Relaxed structures: Fe8Co2Si

Films of Fe8Co2Si were cut with (001) or (100) faces. Each has the bulk's composition, and bare surfaces. Indices refer to the conventional cell of the ordered crystal (C2/m). The in-plane lattice was held at the bulk's, and all atoms relaxed.

Fe8Co2Si (C2/m), spin-polarized, relaxed in r2SCAN:
{"group": "C2/m", "cell": {"a": 14.347, "b": 2.879, "c": 6.322, "beta": 105.1}, "sites": [["Co", "4i", 0.2274, 0.5, 0.6357], ["Fe", "4i", 0.044, 0.5, 0.7268], ["Fe", "4i", 0.0913, 0, 0.4517], ["Fe", "4i", 0.139, 0.5, 0.1835], ["Fe", "4i", 0.1797, 0, 0.9054], ["Si", "2a", 0, 0, 0]]}

Fe8Co2Si (C2/m), spin-polarized, relaxed in r2SCAN+rVV10:
{"group": "C2/m", "cell": {"a": 14.302, "b": 2.87, "c": 6.3, "beta": 105.12}, "sites": [["Co", "4i", 0.2274, 0.5, 0.6357], ["Fe", "4i", 0.0441, 0.5, 0.7267], ["Fe", "4i", 0.0913, 0, 0.4517], ["Fe", "4i", 0.139, 0.5, 0.1834], ["Fe", "4i", 0.1798, 0, 0.9055], ["Si", "2a", 0, 0, 0]]}

The (001) surface of Fe8Co2Si (C2/m), 11.9 Å film, spin-polarized, relaxed in r2SCAN:
22
Lattice="7.319 -0.0198 0 -0.5591 2.8255 0 0 0 24.3812" pbc="T T F"
Fe 2.23 0.441 6.428
Co 4.903 0.97 7.014
Fe 0.205 1.509 7.364
Fe 2.99 2.06 7.999
Fe 5.685 2.593 8.555
Si 1.603 0.317 9.134
Fe 4.303 0.851 9.749
Fe 7.006 1.386 10.253
Fe 2.4 1.943 10.802
Co 5.134 2.484 11.359
Fe 1.062 0.21 11.887
Fe 3.791 0.75 12.494
Co 6.48 1.282 13.022
Fe 1.895 1.843 13.579
Fe 4.607 2.38 14.128
Fe 0.551 0.109 14.633
Si 3.251 0.643 15.248
Fe 5.928 1.173 15.826
Fe 1.305 1.726 16.382
Fe 4.089 2.277 17.017
Co 6.71 2.796 17.367
Fe 2.624 0.519 17.953

The (001) surface of Fe8Co2Si (C2/m), 11.9 Å film, spin-polarized, relaxed in PBEsol:
22
Lattice="7.2425 0 0 -0.5458 2.7583 0 0 0 24.3812" pbc="T T F"
Fe 2.147 0.425 6.597
Co 4.817 0.953 7.125
Fe 0.222 1.477 7.554
Fe 2.936 2.014 8.121
Fe 5.614 2.544 8.645
Si 1.586 0.314 9.219
Fe 4.277 0.846 9.772
Fe 6.949 1.375 10.29
Fe 2.401 1.908 10.824
Co 5.075 2.437 11.37
Fe 1.069 0.211 11.9
Fe 3.736 0.739 12.482
Co 6.427 1.272 13.011
Fe 1.859 1.801 13.557
Fe 4.553 2.334 14.091
Fe 0.528 0.105 14.609
Si 3.219 0.637 15.162
Fe 5.888 1.165 15.736
Fe 1.324 1.695 16.26
Fe 4.037 2.232 16.827
Co 6.685 2.756 17.256
Fe 2.658 0.526 17.784

The (001) surface of Fe8Co2Si (C2/m), 11.9 Å film, spin-polarized, relaxed in r2SCAN+rVV10:
22
Lattice="7.2948 -0.0195 0 -0.5572 2.8158 0 0 0 24.3812" pbc="T T F"
Fe 2.225 0.44 6.435
Co 4.897 0.969 7.023
Fe 0.203 1.503 7.374
Fe 2.982 2.053 8.008
Fe 5.669 2.585 8.57
Si 1.598 0.316 9.139
Fe 4.29 0.849 9.752
Fe 6.985 1.382 10.262
Fe 2.392 1.936 10.805
Co 5.117 2.475 11.361
Fe 1.06 0.21 11.892
Fe 3.777 0.747 12.49
Co 6.458 1.278 13.02
Fe 1.888 1.837 13.576
Fe 4.59 2.371 14.119
Fe 0.548 0.108 14.629
Si 3.24 0.641 15.242
Fe 5.906 1.169 15.811
Fe 1.298 1.72 16.373
Fe 4.078 2.27 17.007
Co 6.678 2.784 17.358
Fe 2.613 0.517 17.946

The (100) surface of Fe8Co2Si (C2/m), 13.7 Å film, spin-polarized, relaxed in r2SCAN:
22
Lattice="2.8803 0 0 0 6.3202 0 0 0 26.0709" pbc="T T F"
Co 0 4.74 6.518
Fe 1.44 0.338 6.895
Fe 0 2.345 7.583
Fe 1.44 4.276 8.304
Fe 0 0.029 8.851
Si 1.44 1.95 9.646
Fe 0 3.816 10.208
Fe 1.44 5.742 10.795
Fe 0 1.288 11.512
Fe 1.44 3.204 12.071
Co 0 5.097 12.716
Co 1.44 0.642 13.355
Fe 0 2.534 14
Fe 1.44 4.45 14.559
Fe 0 6.317 15.276
Fe 1.44 1.923 15.863
Si 0 3.788 16.425
Fe 1.44 5.71 17.22
Fe 0 1.462 17.767
Fe 1.44 3.394 18.488
Fe 0 5.401 19.176
Co 1.44 0.998 19.553

The (100) surface of Fe8Co2Si (C2/m), 13.7 Å film, spin-polarized, relaxed in r2SCAN+rVV10:
22
Lattice="2.8703 0 0 0 6.2992 0 0 0 26.0709" pbc="T T F"
Co 0 4.726 6.531
Fe 1.435 0.346 6.911
Fe 0 2.345 7.594
Fe 1.435 4.268 8.318
Fe 0 0.028 8.865
Si 1.435 1.943 9.651
Fe 0 3.803 10.217
Fe 1.435 5.722 10.802
Fe 0 1.284 11.516
Fe 1.435 3.193 12.075
Co 0 5.08 12.717
Co 1.435 0.639 13.354
Fe 0 2.526 13.996
Fe 1.435 4.436 14.555
Fe 0 6.296 15.269
Fe 1.435 1.916 15.854
Si 0 3.776 16.42
Fe 1.435 5.691 17.206
Fe 0 1.452 17.753
Fe 1.435 3.374 18.477
Fe 0 5.373 19.16
Co 1.435 0.994 19.54
